Relaxed structures from a DFT study of Na on B's site in BAs (F-43m)

They can include metastable forms and reference structures, such as a clean host or a free molecule. Learned potentials proposed many of the starting structures, and made any amorphous part.

A periodic cell (As64B63Na), relaxed in r2SCAN:
128
Lattice="-9.5689 0 9.5689 0 9.5689 9.5689 -9.5689 9.5689 0" pbc="T T T"
Na -9.518 9.628 0.618
As -3.586 3.588 3.58
As -5.981 5.981 3.581
As -8.383 8.382 3.579
As -10.75 10.759 3.575
B -4.8 0.009 4.802
B -2.387 2.388 4.77
B -9.561 4.764 4.806
B -4.785 4.782 4.781
B -11.962 7.17 4.8
B -7.18 7.179 4.772
B -2.39 7.183 4.792
B -9.568 9.57 4.784
B -4.759 9.567 4.818
B -7.173 11.966 4.792
B -9.576 14.382 4.824
As -5.981 3.587 5.978
As -8.373 5.987 5.977
As -3.589 5.98 5.979
As -10.763 8.374 5.985
As -5.982 8.373 5.98
As -13.15 10.766 5.977
As -8.371 10.767 5.983
As -10.768 13.154 5.982
B -4.779 2.388 7.168
B -11.961 4.785 7.184
B -7.178 4.79 7.17
B -14.358 7.174 7.187
B -9.566 7.178 7.178
B -4.79 7.173 7.174
B -11.959 9.569 7.178
B -7.179 9.566 7.178
B -9.572 11.957 7.178
B -4.779 11.961 7.185
B -11.968 14.341 7.174
B -7.177 14.354 7.184
As -8.384 3.601 8.353
As -10.765 5.985 8.374
As -5.984 5.983 8.371
As -13.157 8.373 8.374
As -8.374 8.375 8.376
As -3.601 8.382 8.359
As -15.544 10.755 8.353
As -10.764 10.763 8.375
As -5.983 10.765 8.372
As -13.159 13.151 8.371
As -8.374 13.152 8.374
As -10.762 15.531 8.359
B -7.114 2.458 9.499
B -2.453 7.115 9.517
B -9.565 4.791 9.569
B -4.778 4.79 9.553
B -11.96 7.18 9.572
B -7.179 7.176 9.571
B -14.351 9.571 9.568
B -9.57 9.567 9.575
B -4.791 9.563 9.569
B -11.962 11.956 9.571
B -7.18 11.956 9.572
B -9.576 14.344 9.57
B -4.786 14.353 9.568
As -3.593 10.769 10.746
As -10.767 3.594 10.754
As -13.157 5.984 10.766
As -8.376 5.987 10.769
As -15.551 8.37 10.752
As -10.766 8.373 10.772
As -5.988 8.374 10.768
As -13.152 10.76 10.767
As -8.374 10.764 10.771
As -10.766 13.147 10.769
As -15.522 13.185 10.778
As -5.982 13.155 10.763
As -13.202 15.503 10.788
As -8.373 15.537 10.754
As -11.092 17.598 11.003
As -17.533 11.18 11.092
B -9.548 2.47 12.005
B -11.955 4.789 11.962
B -7.187 4.797 11.974
B -14.353 7.183 11.961
B -9.57 7.178 11.969
B -4.801 7.176 11.969
B -16.686 9.577 11.994
B -11.96 9.567 11.97
B -7.181 9.566 11.968
B -2.424 9.564 11.97
B -14.341 11.95 11.969
B -9.571 11.955 11.969
B -4.786 11.954 11.96
B -11.962 14.334 11.973
B -7.182 14.347 11.962
B -9.578 16.695 11.988
As -10.767 5.987 13.167
As -13.156 8.375 13.165
As -8.377 8.375 13.165
As -15.506 10.751 13.208
As -10.764 10.761 13.167
As -5.986 10.765 13.161
As -13.159 13.144 13.174
As -17.959 13.215 13.224
As -8.372 13.151 13.163
As -15.561 15.549 13.173
As -10.771 15.501 13.21
As -13.195 17.93 13.201
B -7.186 7.178 14.363
B -9.571 9.566 14.364
B -11.957 11.953 14.368
B -7.183 11.954 14.362
B -14.355 14.351 14.36
As -10.763 8.377 15.565
As -13.153 10.756 15.563
As -8.382 10.761 15.562
As -15.549 13.155 15.562
As -10.764 13.158 15.556
As -13.164 15.545 15.565
As -17.95 15.552 15.565
As -15.557 17.935 15.557
B -11.958 9.594 16.746
B -9.594 11.967 16.74
B -19.116 16.74 16.74
B -16.751 19.12 16.74
As -10.793 10.8 17.919
As -17.918 17.892 17.921
As -13.167 13.171 17.953
As -15.54 15.532 17.955
B -11.976 11.983 19.101
B -16.731 16.724 19.109

A periodic cell (As64B63Na, charge -1, atomic moments summing to 0.6 μB), relaxed in r2SCAN:
128
Lattice="-9.5689 0 9.5689 0 9.5689 9.5689 -9.5689 9.5689 0" pbc="T T T"
B -7.215 7.212 0.004
Na -0.94 0.925 0.938
As -3.582 3.585 3.578
As -5.978 5.982 3.581
As -8.371 8.376 3.574
As -10.749 10.754 3.609
B -4.782 4.783 4.778
B -7.178 7.179 4.778
B -9.559 9.557 4.79
B -11.958 11.957 4.779
As -5.978 3.59 5.975
As -8.373 5.983 5.975
As -3.586 5.982 5.974
As -10.766 8.371 5.981
As -5.98 8.376 5.974
As -13.156 10.764 5.977
As -8.369 10.767 5.979
As -10.762 13.158 5.976
B -7.223 0.017 7.22
B -4.778 2.39 7.17
B -7.179 4.784 7.175
B -2.391 4.776 7.169
B -14.372 7.188 7.187
B -9.569 7.176 7.174
B -4.782 7.18 7.174
B -0.007 7.211 7.21
B -11.961 9.567 7.176
B -7.177 9.568 7.173
B -9.568 11.959 7.175
B -7.187 14.37 7.185
As -8.371 3.58 8.367
As -10.765 5.985 8.367
As -5.98 5.984 8.368
As -13.162 8.38 8.374
As -8.373 8.375 8.368
As -3.577 8.376 8.366
As -15.544 10.78 8.372
As -10.766 10.768 8.37
As -5.984 10.766 8.365
As -13.157 13.158 8.368
As -8.377 13.161 8.373
As -10.774 15.541 8.366
B -9.558 4.793 9.555
B -4.783 4.785 9.569
B -11.96 7.179 9.564
B -7.178 7.177 9.565
B -14.354 9.574 9.57
B -9.57 9.569 9.566
B -4.793 9.557 9.555
B -16.676 12.011 9.582
B -11.962 11.961 9.568
B -7.179 11.959 9.565
B -9.573 14.351 9.569
B -12.009 16.676 9.57
As -10.753 3.612 10.747
As -3.612 10.756 10.745
As -13.158 5.983 10.757
As -8.371 5.987 10.762
As -15.545 8.378 10.77
As -10.767 8.376 10.763
As -5.986 8.373 10.761
As -17.735 10.814 10.802
As -13.16 10.773 10.766
As -8.375 10.768 10.762
As -15.526 13.189 10.76
As -10.769 13.16 10.766
As -5.98 13.159 10.756
As -13.187 15.527 10.759
As -8.371 15.542 10.77
As -10.814 17.715 10.809
B -11.957 4.785 11.952
B -7.171 4.796 11.963
B -14.348 7.176 11.954
B -9.568 7.18 11.957
B -4.798 7.169 11.961
B -16.683 9.585 12.001
B -11.962 9.572 11.959
B -7.18 9.568 11.958
B -19.043 12 11.994
B -14.354 11.968 11.964
B -9.572 11.961 11.959
B -4.783 11.958 11.953
B -7.173 14.346 11.956
B -11.967 14.353 11.964
B -9.574 16.677 12.005
B -11.999 19.053 11.994
As -10.763 5.983 13.154
As -13.159 8.377 13.153
As -8.378 8.379 13.158
As -15.528 10.765 13.178
As -10.769 10.771 13.157
As -5.98 10.765 13.153
As -17.927 13.194 13.187
As -13.163 13.164 13.158
As -8.373 13.16 13.153
As -10.763 15.527 13.182
As -15.562 15.561 13.166
As -13.192 17.922 13.188
B -11.958 7.177 14.344
B -7.174 11.96 14.344
B -9.575 14.354 14.349
B -7.19 7.188 14.368
B -14.354 9.578 14.35
B -9.572 9.574 14.351
B -4.809 9.568 14.374
B -16.739 11.966 14.36
B -11.968 11.968 14.35
B -19.133 14.376 14.374
B -14.362 14.36 14.357
B -11.966 16.738 14.363
As -10.774 8.377 15.541
As -13.182 10.765 15.524
As -8.375 10.78 15.542
As -10.764 13.188 15.524
As -15.56 13.171 15.555
As -17.959 15.579 15.574
As -13.172 15.56 15.556
As -15.584 17.958 15.58
B -12.002 9.587 16.68
B -14.364 11.965 16.735
B -9.586 12.009 16.675
B -11.967 14.366 16.736
As -10.801 10.81 17.736
As -13.191 13.193 17.922
As -15.579 15.58 17.956
As -18.019 18.004 18.013
B -11.997 11.999 19.037
B -14.377 14.376 19.128

A periodic cell (As64B63Na, charge +1, atomic moments summing to 0.6 μB), relaxed in r2SCAN:
128
Lattice="-9.5689 0 9.5689 0 9.5689 9.5689 -9.5689 9.5689 0" pbc="T T T"
B -4.809 4.81 0.009
B -7.224 7.231 0.034
Na -0.879 0.869 0.889
B -4.78 2.392 2.394
B -7.17 4.777 2.401
B -2.389 4.779 2.392
B -4.776 7.17 2.401
B -9.558 7.11 2.458
B -7.101 9.562 2.46
As -3.583 3.585 3.587
As -5.976 5.977 3.593
As -8.364 8.369 3.605
As -10.749 10.755 3.621
B -4.809 0.018 4.813
B -7.171 2.396 4.777
B -9.566 4.785 4.791
B -4.783 4.78 4.787
B -0.007 4.81 4.813
B -11.967 7.175 4.811
B -7.171 7.17 4.796
B -2.397 7.17 4.776
B -9.557 9.558 4.804
B -4.786 9.569 4.791
B -11.959 11.962 4.788
B -7.173 11.968 4.806
As -5.979 3.586 5.981
As -8.372 5.979 5.988
As -3.588 5.977 5.979
As -10.764 8.373 5.996
As -5.979 8.373 5.985
As -13.154 10.768 5.986
As -8.37 10.767 5.995
As -10.765 13.159 5.985
B -7.222 0.047 7.222
B -4.776 2.397 7.175
B -11.967 4.798 7.179
B -7.177 4.779 7.18
B -2.396 4.778 7.175
B -14.375 7.197 7.2
B -9.568 7.174 7.184
B -4.786 7.171 7.177
B -0.035 7.228 7.221
B -11.961 9.571 7.186
B -7.175 9.566 7.182
B -9.57 11.964 7.185
B -4.798 11.967 7.178
B -7.194 14.378 7.197
As -8.377 3.581 8.373
As -10.767 5.985 8.378
As -5.985 5.981 8.373
As -13.159 8.381 8.385
As -8.373 8.373 8.377
As -3.594 8.374 8.367
As -15.533 10.781 8.377
As -10.767 10.77 8.38
As -5.987 10.767 8.376
As -13.156 13.158 8.377
As -8.38 13.162 8.384
As -10.778 15.536 8.375
B -9.559 4.791 9.564
B -4.786 4.786 9.566
B -2.443 7.118 9.561
B -11.962 7.179 9.575
B -7.178 7.175 9.571
B -14.352 9.576 9.579
B -9.569 9.57 9.572
B -4.795 9.558 9.563
B -16.68 12.008 9.571
B -11.963 11.964 9.576
B -7.179 11.964 9.574
B -9.575 14.357 9.58
As -10.752 3.603 10.754
As -13.156 5.98 10.768
As -8.373 5.986 10.769
As -15.531 8.374 10.785
As -10.767 8.377 10.768
As -5.99 8.373 10.768
As -13.159 10.772 10.774
As -8.377 10.769 10.768
As -3.61 10.753 10.753
As -15.522 13.19 10.78
As -10.77 13.16 10.773
As -5.98 13.158 10.768
As -13.195 15.52 10.782
As -8.371 15.536 10.783
As -17.677 10.841 10.878
As -10.88 17.662 10.899
B -7.174 4.8 11.971
B -9.571 7.179 11.963
B -4.804 7.176 11.971
B -11.963 9.571 11.965
B -7.181 9.57 11.963
B -19.072 11.995 12.004
B -14.352 11.968 11.973
B -9.572 11.964 11.965
B -11.969 14.352 11.973
B -12.001 19.09 12.011
As -10.765 5.981 13.158
As -13.159 8.377 13.161
As -8.382 8.381 13.16
As -15.517 10.773 13.201
As -10.772 10.772 13.159
As -5.982 10.767 13.155
As -17.921 13.192 13.198
As -13.165 13.164 13.17
As -8.375 13.159 13.16
As -10.777 15.517 13.204
As -15.565 15.561 13.18
As -13.196 17.914 13.201
B -7.197 7.198 14.377
B -9.576 9.575 14.352
B -11.969 11.968 14.355
B -14.364 14.366 14.368
As -10.783 8.374 15.53
As -13.194 10.771 15.521
As -8.376 10.784 15.532
As -10.775 13.19 15.523
As -15.56 13.174 15.567
As -17.954 15.579 15.581
As -13.175 15.559 15.571
As -15.578 17.951 15.58
B -12.018 9.569 16.671
B -9.579 12.009 16.675
As -10.835 10.813 17.69
As -13.188 13.187 17.928
As -15.58 15.58 17.957
As -17.994 18.002 17.989
B -11.99 11.988 19.07

A periodic cell (As27B26Na, charge +2), relaxed in HSE06:
54
Lattice="-7.1767 0 7.1767 0 7.1767 7.1767 -7.1767 7.1767 0" pbc="T T T"
Na -0.705 0.717 0.737
B -7.107 4.719 2.396
B -4.721 7.1 2.392
As -3.558 3.557 3.55
As -5.956 5.956 3.587
As -8.339 8.339 3.587
B -4.75 4.747 4.758
B -7.149 7.15 4.771
B -9.547 9.545 4.753
As -10.73 8.341 5.947
As -8.343 10.727 5.946
As -5.963 3.573 5.953
As -8.355 5.962 5.956
As -3.575 5.961 5.952
As -5.96 8.355 5.956
B -4.724 2.388 7.104
B -2.388 4.724 7.103
B -7.151 4.771 7.145
B -4.769 7.152 7.145
B -9.544 7.157 7.156
B -7.156 9.544 7.155
As -8.342 3.584 8.324
As -10.732 5.951 8.334
As -5.966 5.968 8.337
As -8.346 8.347 8.337
As -3.581 8.346 8.323
As -5.953 10.732 8.337
As -10.754 10.754 8.412
As -12.793 8.575 8.607
As -8.565 12.797 8.595
B -9.547 4.75 9.536
B -7.158 7.158 9.537
B -9.532 9.534 9.54
B -4.751 9.547 9.537
B -4.792 4.793 9.567
B -14.305 9.592 9.583
B -9.586 14.311 9.578
As -8.347 5.947 10.711
As -5.952 8.351 10.712
As -10.739 8.4 10.767
As -8.392 10.743 10.763
As -13.145 10.81 10.802
As -10.81 13.143 10.803
B -9.565 7.101 11.887
B -7.114 9.566 11.884
B -7.176 4.821 11.982
B -4.825 7.183 11.983
B -11.957 9.579 11.957
B -9.576 11.957 11.956
As -8.527 8.526 12.825
As -10.804 10.806 13.155
As -13.249 13.24 13.208
B -9.582 9.584 14.273
B -12.01 12.009 14.329

A periodic cell (As27B26Na, charge +1, net moment 1 μB), relaxed in HSE06:
54
Lattice="-7.1767 0 7.1767 0 7.1767 7.1767 -7.1767 7.1767 0" pbc="T T T"
Na -0.703 0.707 0.822
As -3.564 3.563 3.541
As -5.965 5.965 3.557
As -8.34 8.341 3.581
B -4.762 4.761 4.744
B -9.548 9.547 4.744
B -7.149 7.151 4.766
As -5.965 3.58 5.939
As -3.581 5.966 5.938
As -10.732 8.345 5.94
As -8.347 10.731 5.94
As -8.355 5.963 5.954
As -5.962 8.356 5.954
B -4.73 2.396 7.084
B -2.396 4.731 7.083
B -7.149 4.773 7.145
B -4.772 7.151 7.145
B -9.545 7.162 7.155
B -7.162 9.546 7.155
As -8.342 3.581 8.323
As -10.741 5.956 8.33
As -5.965 5.967 8.344
As -3.579 8.345 8.322
As -8.352 8.352 8.344
As -5.958 10.741 8.332
As -10.752 10.753 8.411
As -12.804 8.592 8.569
As -8.587 12.805 8.563
B -9.545 4.757 9.53
B -7.159 7.16 9.542
B -4.758 9.546 9.53
B -4.79 4.791 9.574
B -11.894 7.129 9.566
B -9.534 9.535 9.559
B -14.292 9.608 9.588
B -7.135 11.892 9.567
B -9.604 14.297 9.587
As -8.353 5.953 10.721
As -5.954 8.355 10.722
As -10.736 8.366 10.77
As -8.364 10.738 10.769
As -13.145 10.809 10.81
As -10.809 13.144 10.811
B -9.567 7.13 11.889
B -7.136 9.568 11.889
B -7.166 4.821 11.983
B -4.823 7.171 11.984
B -11.946 9.569 11.953
B -9.567 11.947 11.954
As -8.448 8.45 12.905
As -10.787 10.788 13.152
As -13.258 13.251 13.228
B -9.567 9.569 14.262
B -11.996 11.996 14.311

A periodic cell (As27B26Na), relaxed in HSE06:
54
Lattice="-7.1767 0 7.1767 0 7.1767 7.1767 -7.1767 7.1767 0" pbc="T T T"
Na -7.186 7.191 0.786
As -3.587 3.589 3.53
As -5.999 6 3.517
As -8.352 8.355 3.517
B -2.378 2.381 4.715
B -4.796 4.797 4.715
B -7.176 7.177 4.747
As -5.989 3.615 5.921
As -8.368 5.984 5.948
As -3.615 5.994 5.92
As -10.737 8.361 5.92
As -5.984 8.371 5.948
As -8.363 10.74 5.922
B -4.749 2.424 7.024
B -2.426 4.754 7.025
B -7.167 4.795 7.153
B -9.558 7.183 7.153
B -4.794 7.171 7.153
B -7.184 9.559 7.153
As -8.369 3.594 8.325
As -10.759 5.982 8.326
As -3.592 8.373 8.325
As -5.983 10.761 8.325
As -5.986 5.988 8.353
As -8.366 8.366 8.354
As -10.765 10.766 8.439
As -12.74 8.789 8.604
As -8.784 12.743 8.601
B -9.557 4.795 9.539
B -4.795 9.559 9.538
B -7.149 2.461 9.561
B -4.814 4.816 9.591
B -11.895 7.197 9.563
B -7.176 7.177 9.563
B -2.456 7.156 9.563
B -9.538 9.539 9.591
B -7.201 11.895 9.56
As -8.369 5.984 10.755
As -10.72 8.357 10.808
As -5.983 8.371 10.755
As -8.354 10.721 10.807
As -13.174 10.813 10.809
As -10.809 13.174 10.809
B -7.164 4.817 11.972
B -9.539 7.189 11.967
B -4.815 7.166 11.969
B -7.188 9.541 11.969
B -11.954 9.577 11.956
B -9.575 11.954 11.956
As -8.358 8.362 13.163
As -10.765 10.767 13.157
As -13.174 13.175 13.171
B -9.566 9.568 14.295
B -11.963 11.965 14.297

A periodic cell (As27B26Na, charge -2), relaxed in HSE06:
54
Lattice="-7.1767 0 7.1767 0 7.1767 7.1767 -7.1767 7.1767 0" pbc="T T T"
Na -0.969 0.993 0.99
As -3.566 3.592 3.55
As -5.964 5.99 3.541
As -8.344 8.371 3.6
B -9.562 4.794 4.772
B -4.77 4.795 4.763
B -7.145 7.173 4.776
B -9.545 9.574 4.768
As -10.753 8.38 5.947
As -8.351 10.783 5.948
As -5.956 3.574 5.952
As -8.354 5.987 5.958
As -3.551 5.982 5.952
As -5.96 8.384 5.958
B -4.769 7.172 7.149
B -7.144 4.794 7.15
B -9.552 7.189 7.159
B -11.889 9.604 7.176
B -7.162 9.581 7.159
B -9.579 11.914 7.176
As -8.349 3.624 8.337
As -10.763 5.992 8.337
As -3.597 8.375 8.336
As -10.751 10.776 8.346
As -5.965 10.791 8.339
As -5.959 5.986 8.351
As -12.975 8.401 8.36
As -8.355 8.385 8.351
As -8.382 13 8.361
B -9.549 4.803 9.535
B -4.776 9.576 9.534
B -11.899 7.203 9.58
B -7.158 7.187 9.552
B -14.238 9.615 9.591
B -9.553 9.581 9.561
B -7.179 11.928 9.576
B -11.945 11.972 9.571
B -9.591 14.267 9.597
As -8.352 5.982 10.743
As -5.953 8.38 10.745
As -10.744 8.373 10.754
As -13.153 10.818 10.788
As -8.345 10.771 10.754
As -10.792 13.178 10.79
B -9.566 7.202 11.902
B -11.944 9.591 11.947
B -7.177 9.59 11.904
B -14.305 12.016 11.988
B -11.986 14.333 11.99
As -8.355 8.377 12.987
As -10.789 10.816 13.143
As -13.277 13.307 13.254
B -9.58 9.61 14.219
B -11.997 12.024 14.291

A periodic cell (As27B26Na, charge -1, net moment 1 μB), relaxed in HSE06:
54
Lattice="-7.1767 0 7.1767 0 7.1767 7.1767 -7.1767 7.1767 0" pbc="T T T"
Na -0.926 0.943 0.959
As -3.565 3.593 3.548
As -5.957 5.987 3.55
As -8.34 8.37 3.601
B -2.371 2.397 4.759
B -9.559 4.79 4.768
B -4.764 4.791 4.761
B -7.142 7.171 4.775
As -5.963 3.583 5.941
As -3.556 5.993 5.939
As -10.744 8.374 5.944
As -8.345 10.769 5.942
As -8.354 5.984 5.953
As -5.955 8.384 5.952
B -4.724 2.421 7.133
B -7.142 4.797 7.145
B -2.391 4.753 7.128
B -4.77 7.171 7.144
B -9.547 7.186 7.156
B -7.158 9.574 7.156
As -8.345 3.621 8.325
As -10.748 5.982 8.332
As -5.96 5.988 8.346
As -8.354 8.382 8.346
As -3.595 8.376 8.325
As -5.954 10.775 8.332
As -12.931 8.464 8.442
As -10.747 10.775 8.357
As -8.454 12.942 8.46
B -9.544 4.791 9.533
B -7.157 7.186 9.545
B -4.765 9.571 9.536
B -4.772 4.799 9.563
B -11.889 7.178 9.577
B -14.259 9.628 9.596
B -9.546 9.574 9.555
B -7.147 11.916 9.578
B -9.605 14.295 9.605
As -8.351 5.982 10.733
As -5.956 8.379 10.736
As -10.739 8.371 10.751
As -13.144 10.822 10.791
As -8.346 10.765 10.754
As -10.8 13.168 10.797
B -9.563 7.198 11.89
B -11.938 9.588 11.94
B -7.169 9.59 11.894
B -14.314 12.011 11.979
B -11.989 14.344 11.986
As -8.368 8.395 12.974
As -10.783 10.81 13.139
As -13.265 13.283 13.247
B -9.574 9.605 14.221
B -11.986 12.014 14.29

A periodic cell (As27B26Na, net moment 2 μB), relaxed in HSE06:
54
Lattice="-7.1767 0 7.1767 0 7.1767 7.1767 -7.1767 7.1767 0" pbc="T T T"
B -4.772 2.406 2.413
B -2.417 0.037 2.45
B -7.144 4.759 2.451
As -3.568 3.61 3.598
As -5.967 5.994 3.597
As -8.36 8.389 3.598
B -7.162 2.452 4.777
B -9.559 4.795 4.799
B -4.769 4.805 4.795
B -11.904 7.197 4.777
B -7.167 7.187 4.797
B -9.55 9.586 4.797
As -5.967 3.615 5.978
As -8.363 5.992 5.985
As -3.611 6.012 5.993
As -10.74 8.388 5.98
As -5.969 8.385 5.985
As -8.342 10.742 5.994
Na -0.94 6.24 6.276
B -4.809 2.37 7.161
B -9.586 2.456 7.192
B -11.9 4.767 7.192
B -7.165 4.802 7.188
B -9.553 7.189 7.189
B -4.782 7.2 7.202
B -7.154 9.571 7.202
B -9.617 11.912 7.232
As -13.207 8.328 8.308
As -8.366 3.611 8.379
As -10.744 5.987 8.379
As -5.971 5.995 8.381
As -8.36 8.382 8.382
As -3.574 8.395 8.378
As -10.806 10.725 8.389
As -5.961 10.78 8.378
As -8.496 13.034 8.637
B -7.172 2.371 9.539
B -11.987 7.18 9.537
B -9.548 4.807 9.587
B -7.155 7.199 9.581
B -9.566 9.572 9.577
B -11.96 11.964 9.578
As -10.795 8.386 10.733
As -13.147 10.737 10.733
As -8.347 6.006 10.753
As -5.968 8.388 10.786
As -8.367 10.766 10.777
As -10.766 13.162 10.778
B -9.595 7.269 11.935
B -14.258 11.936 11.938
B -11.954 9.578 11.965
As -8.428 8.595 13.117
As -12.941 13.099 13.116
As -10.758 10.774 13.164

A periodic cell (As27B26Na, charge +2), relaxed in DD-RSH-CAM:
54
Lattice="-7.1767 0 7.1767 0 7.1767 7.1767 -7.1767 7.1767 0" pbc="T T T"
Na -0.708 0.719 0.739
B -7.106 4.719 2.396
B -4.72 7.098 2.393
As -3.558 3.557 3.55
As -5.956 5.956 3.587
As -8.338 8.339 3.586
B -4.75 4.747 4.759
B -7.149 7.15 4.771
B -9.547 9.545 4.753
As -10.73 8.34 5.946
As -8.342 10.727 5.945
As -5.964 3.573 5.953
As -8.355 5.962 5.955
As -3.576 5.961 5.953
As -5.96 8.355 5.955
B -4.724 2.388 7.102
B -2.388 4.723 7.101
B -7.151 4.771 7.145
B -4.769 7.152 7.145
B -9.544 7.157 7.156
B -7.156 9.544 7.155
As -8.342 3.584 8.324
As -10.732 5.95 8.333
As -5.966 5.968 8.337
As -8.346 8.347 8.337
As -3.581 8.346 8.322
As -5.952 10.732 8.336
As -10.755 10.754 8.411
As -12.796 8.571 8.604
As -8.561 12.801 8.591
B -9.547 4.75 9.536
B -7.158 7.158 9.537
B -9.532 9.534 9.54
B -4.75 9.547 9.537
B -4.792 4.792 9.567
B -14.306 9.591 9.582
B -9.585 14.311 9.577
As -8.346 5.946 10.711
As -5.951 8.35 10.711
As -10.738 8.399 10.767
As -8.391 10.742 10.764
As -13.147 10.81 10.802
As -10.81 13.144 10.803
B -9.564 7.099 11.886
B -7.112 9.565 11.884
B -7.175 4.823 11.984
B -4.827 7.182 11.985
B -11.957 9.579 11.957
B -9.576 11.957 11.956
As -8.526 8.525 12.827
As -10.805 10.806 13.156
As -13.256 13.247 13.215
B -9.582 9.584 14.273
B -12.012 12.011 14.328

A periodic cell (As27B26Na, charge +1, net moment 1 μB), relaxed in DD-RSH-CAM:
54
Lattice="-7.1767 0 7.1767 0 7.1767 7.1767 -7.1767 7.1767 0" pbc="T T T"
Na -0.705 0.709 0.825
As -3.563 3.563 3.541
As -5.965 5.965 3.558
As -8.34 8.341 3.581
B -4.762 4.761 4.744
B -9.548 9.547 4.744
B -7.149 7.15 4.767
As -5.966 3.58 5.938
As -3.581 5.966 5.938
As -10.732 8.344 5.939
As -8.346 10.731 5.939
As -8.355 5.963 5.953
As -5.962 8.356 5.954
B -4.73 2.396 7.082
B -2.396 4.73 7.082
B -7.149 4.773 7.145
B -4.772 7.151 7.145
B -9.545 7.161 7.155
B -7.161 9.545 7.155
As -8.342 3.58 8.322
As -10.741 5.955 8.329
As -5.965 5.967 8.343
As -3.578 8.346 8.322
As -8.352 8.352 8.344
As -5.957 10.741 8.33
As -10.752 10.753 8.41
As -12.806 8.589 8.567
As -8.583 12.807 8.561
B -9.545 4.757 9.53
B -7.159 7.16 9.541
B -4.757 9.546 9.529
B -4.79 4.791 9.574
B -11.894 7.126 9.566
B -9.534 9.535 9.559
B -14.292 9.607 9.587
B -7.133 11.892 9.567
B -9.604 14.298 9.587
As -8.352 5.952 10.72
As -5.953 8.354 10.721
As -10.736 8.366 10.77
As -8.363 10.738 10.769
As -13.147 10.809 10.811
As -10.81 13.145 10.812
B -9.567 7.128 11.888
B -7.135 9.567 11.888
B -7.165 4.824 11.985
B -4.826 7.17 11.987
B -11.946 9.569 11.953
B -9.567 11.946 11.954
As -8.444 8.446 12.907
As -10.787 10.788 13.154
As -13.267 13.26 13.237
B -9.565 9.567 14.261
B -11.999 11.999 14.309

A periodic cell (As27B26Na), relaxed in DD-RSH-CAM:
54
Lattice="-7.1767 0 7.1767 0 7.1767 7.1767 -7.1767 7.1767 0" pbc="T T T"
Na -7.186 7.191 0.793
As -3.587 3.589 3.53
As -5.999 6 3.517
As -8.352 8.355 3.518
B -2.378 2.381 4.715
B -4.796 4.797 4.715
B -7.176 7.177 4.748
As -5.989 3.615 5.921
As -8.368 5.983 5.947
As -3.615 5.995 5.919
As -10.737 8.36 5.919
As -5.983 8.371 5.947
As -8.362 10.74 5.921
B -4.749 2.424 7.022
B -2.427 4.754 7.023
B -7.168 4.795 7.153
B -9.558 7.183 7.153
B -4.794 7.172 7.153
B -7.184 9.56 7.153
As -8.37 3.593 8.324
As -10.76 5.981 8.324
As -3.591 8.373 8.324
As -5.982 10.762 8.324
As -5.986 5.988 8.352
As -8.366 8.366 8.353
As -10.765 10.766 8.437
As -12.74 8.789 8.606
As -8.785 12.743 8.604
B -9.557 4.794 9.538
B -4.794 9.56 9.537
B -7.151 2.459 9.561
B -4.814 4.816 9.59
B -11.896 7.194 9.563
B -7.176 7.177 9.562
B -2.455 7.159 9.563
B -9.538 9.539 9.59
B -7.199 11.896 9.56
As -8.369 5.983 10.754
As -10.72 8.356 10.808
As -5.982 8.372 10.754
As -8.354 10.721 10.807
As -13.175 10.812 10.809
As -10.809 13.175 10.809
B -7.164 4.818 11.973
B -9.537 7.189 11.968
B -4.816 7.166 11.97
B -7.188 9.539 11.969
B -11.953 9.578 11.956
B -9.575 11.954 11.956
As -8.35 8.354 13.168
As -10.765 10.767 13.158
As -13.182 13.182 13.176
B -9.563 9.565 14.293
B -11.966 11.967 14.294

A periodic cell (As27B26Na, charge -2), relaxed in DD-RSH-CAM:
54
Lattice="-7.1767 0 7.1767 0 7.1767 7.1767 -7.1767 7.1767 0" pbc="T T T"
Na -0.971 0.995 0.993
As -3.566 3.592 3.549
As -5.964 5.99 3.54
As -8.343 8.37 3.599
B -9.562 4.794 4.773
B -4.769 4.794 4.763
B -7.145 7.173 4.777
B -9.545 9.574 4.768
As -10.754 8.379 5.946
As -8.35 10.784 5.946
As -5.956 3.574 5.951
As -8.354 5.986 5.958
As -3.55 5.981 5.951
As -5.959 8.384 5.958
B -4.769 7.172 7.149
B -7.144 4.794 7.15
B -9.552 7.189 7.16
B -11.89 9.603 7.174
B -7.162 9.582 7.159
B -9.578 11.913 7.175
As -8.349 3.623 8.336
As -10.764 5.99 8.336
As -3.595 8.376 8.335
As -10.751 10.776 8.344
As -5.964 10.792 8.337
As -5.959 5.986 8.351
As -12.977 8.397 8.355
As -8.356 8.385 8.351
As -8.379 13.002 8.357
B -9.549 4.803 9.534
B -4.776 9.576 9.534
B -11.9 7.202 9.58
B -7.157 7.186 9.553
B -14.238 9.613 9.591
B -9.553 9.581 9.562
B -7.178 11.928 9.576
B -11.945 11.971 9.572
B -9.589 14.267 9.596
As -8.351 5.981 10.743
As -5.952 8.38 10.745
As -10.744 8.372 10.754
As -13.155 10.819 10.789
As -8.344 10.771 10.754
As -10.793 13.18 10.792
B -9.565 7.202 11.903
B -11.944 9.592 11.948
B -7.176 9.588 11.905
B -14.304 12.019 11.992
B -11.989 14.331 11.994
As -8.348 8.37 12.991
As -10.79 10.817 13.144
As -13.289 13.318 13.264
B -9.578 9.608 14.217
B -12.001 12.028 14.288
